Relaxed structures: Cs2SnBr2I4

In Cs2SnBr2I4, a fraction x of the Cs atoms was replaced by Rb. Every composition used one cell of 9 atoms with 2 of these sites, and the atoms and the lattice relaxed.

Rb2SnBr2I4 (Imm2), unstable to distortion according to a learned potential, relaxed in PBE (VASP):
{"group": "Imm2", "cell": {"a": 8.257, "b": 11.74, "c": 8.135}, "sites": [["Br", "4c", 0.2276, 0, 0.2397], ["I", "4c", 0.2487, 0, 0.7559], ["I", "4d", 0, 0.2465, 0.0044], ["Rb", "4d", 0, 0.245, 0.4964], ["Sn", "2a", 0, 0, 0.0072]]}
